Relaxed structures: CHN

In CHN at 2 GPa, every H atom was replaced by F, Cl or Br. Each began in the structure of CHN, and the atoms and the lattice relaxed at 2 GPa within its symmetry.

CFN (I4mm), at 2 GPa, relaxed in HSE06+D3 (VASP):
{"group": "I4mm", "cell": {"a": 4.069, "c": 5.24}, "sites": [["C", "2a", 0, 0, 0.988], ["F", "2a", 0, 0, 0.2271], ["N", "2a", 0, 0, 0.7682]]}

CFN (I4mm), at 2 GPa, relaxed in rev-vdW-DF2 (VASP):
{"group": "I4mm", "cell": {"a": 3.999, "c": 5.22}, "sites": [["C", "2a", 0, 0, 0.9879], ["F", "2a", 0, 0, 0.2305], ["N", "2a", 0, 0, 0.7649]]}

CFN (I4mm), at 2 GPa, relaxed in r2SCAN+D3(BJ) (VASP):
{"group": "I4mm", "cell": {"a": 3.972, "c": 5.178}, "sites": [["C", "2a", 0, 0, 0.9881], ["F", "2a", 0, 0, 0.2309], ["N", "2a", 0, 0, 0.7643]]}

CClN (I4mm), at 2 GPa, relaxed in HSE06+D3 (VASP):
{"group": "I4mm", "cell": {"a": 4.668, "c": 5.524}, "sites": [["C", "2a", 0, 0, 0.9677], ["Cl", "2a", 0, 0, 0.257], ["N", "2a", 0, 0, 0.7585]]}

CClN (I4mm), at 2 GPa, relaxed in rev-vdW-DF2 (VASP):
{"group": "I4mm", "cell": {"a": 4.572, "c": 5.519}, "sites": [["C", "2a", 0, 0, 0.9677], ["Cl", "2a", 0, 0, 0.2594], ["N", "2a", 0, 0, 0.7562]]}

CClN (I4mm), at 2 GPa, relaxed in r2SCAN+D3(BJ) (VASP):
{"group": "I4mm", "cell": {"a": 4.574, "c": 5.513}, "sites": [["C", "2a", 0, 0, 0.9681], ["Cl", "2a", 0, 0, 0.258], ["N", "2a", 0, 0, 0.7573]]}

CBrN (I4mm), at 2 GPa, relaxed in HSE06+D3 (VASP):
{"group": "I4mm", "cell": {"a": 4.889, "c": 5.615}, "sites": [["Br", "2a", 0, 0, 0.2733], ["C", "2a", 0, 0, 0.9578], ["N", "2a", 0, 0, 0.7521]]}

CBrN (I4mm), at 2 GPa, relaxed in rev-vdW-DF2 (VASP):
{"group": "I4mm", "cell": {"a": 4.787, "c": 5.602}, "sites": [["Br", "2a", 0, 0, 0.277], ["C", "2a", 0, 0, 0.9573], ["N", "2a", 0, 0, 0.749]]}

CBrN (I4mm), at 2 GPa, relaxed in r2SCAN+D3(BJ) (VASP):
{"group": "I4mm", "cell": {"a": 4.787, "c": 5.62}, "sites": [["Br", "2a", 0, 0, 0.2736], ["C", "2a", 0, 0, 0.9582], ["N", "2a", 0, 0, 0.7515]]}
